Crystal record: Mg4ReGa (F-43m)

This crystal was modelled from Be4ReGa (F-43m; itself made from Be4MnAl by substitution) by replacing Be by Mg.

GPAW relaxed the cell in PBEsol, with GPAW's PBE PAW data sets, plane waves to 550 eV, Gaussian smearing of 0.1 eV. A copy was also relaxed with the machine-learned potential MACE-MPA-0.

Computing times, on virtual CPUs of a shared server
Method | k-points | One run
PBEsol (GPAW) | 8×8×8 | 75 s on 2 CPUs
MACE-MPA-0 | n/a | under 1 s on 1 CPU
One run is the wall time to compute the 6-atom cell from scratch, at fixed geometry with those k-points, plus any analysis of its bands, orbitals and charges, which differs between methods.

A machine-learned potential finds that this structure, once disturbed, distorts and gains at least 497 meV per atom. The density of states is a broadened average over interpolated bands, and can be 20% or more from the value at the Fermi level itself.

{"space_group": "F-43m (No. 216)", "abc_angstrom": [7.542, 7.542, 7.542], "angles": [90, 90, 90], "sites": [["Mg", "16e", 0.124, 0.124, 0.124], ["Ga", "4b", 0, 0, 0.5], ["Re", "4d", 0.25, 0.25, 0.75]]}

At 0 K, MACE-MPA-0 finds it unstable, with imaginary vibration at the zone centre (down to 144i cm⁻¹). In PBEsol it is unstable against its elements.

Property | PBEsol | MACE-MPA-0
Formation energy (eV/atom) | 0.655 | 0.574
Volume per atom (Å³) | 17.88 | 18.29
Density of states at E_F (states/eV per atom) | 0.94 | n/a

It has no band gap in PBEsol.